La2Pd4Pt2Ga (C2/m)

This crystal was built from La2Pt6Ga (C2/m) by replacing 66.7% of the Pt by Pd in an ordered pattern.

We optimised the atoms and lattice with plane-wave r2SCAN in VASP, keeping the symmetry. We then ran the hybrid HSE06 (VASP) on the result. For comparison we relaxed it with PBEsol (VASP) and the machine-learned potential MACE-MPA-0.

Computing times, on virtual CPUs of a shared Intel Xeon server
Method | k-points | One run
r2SCAN (VASP) | 6×6×5 | not given
r2SCAN (GPAW) | 6×6×5 | 31 min on 8 CPUs
PBEsol (VASP) | 6×6×5 | not given
rMS-RPBEl (VASP) | 6×6×5 | not given
HSE06 (VASP) | 6×6×6 | not given
MACE-MPA-0 | n/a | under 1 s on 1 CPU
One run is the wall time to compute the 9-atom cell from scratch, at fixed geometry with those k-points, plus any analysis of its bands, orbitals and charges, which differs between methods. HSE06 (VASP) takes its exact exchange from every second k-point along each axis.

HSE06 tends to make a metal's bands too wide and its moments too large, so a GGA is often nearer to measurement. The density of states is a broadened average over interpolated bands, and can be 20% or more from the value at the Fermi level itself.

The crystal is monoclinic (C2/m). Its primitive cell in fractional coordinates:
a, b, c = 5.707, 5.707, 6.248 Å; α, β, γ = 102.21°, 102.21°, 60.48°
Ga 0 0 0
La 0.3559 0.3559 0.1662
La 0.6441 0.6441 0.8338
Pt 0.1257 0.1257 0.6991
Pt 0.8743 0.8743 0.3009
Pd 0.8757 0.3881 0.3193
Pd 0.1243 0.6119 0.6807
Pd 0.6119 0.1243 0.6807
Pd 0.3881 0.8757 0.3193

Formation energy (eV/atom): r2SCAN gives −0.935, PBEsol gives −0.852, MACE-MPA-0 gives −0.885
Volume per atom (Å³): r2SCAN gives 19.07, PBEsol gives 18.51, MACE-MPA-0 gives 19.54
Bulk modulus (GPa): MACE-MPA-0 gives 110
Density of states within 0.4 eV of E_F (states/eV per atom): r2SCAN gives 0.34, HSE06 gives 0.28, PBEsol gives 0.36

It has no band gap in r2SCAN. It has none in HSE06 either.

At 0 K, MACE-MPA-0 finds no imaginary vibration in a supercell of 72 atoms. Its r2SCAN energy of mixing from La2Pt6Ga and La2Pd6Ga in the C2/m structure is −15 meV/atom.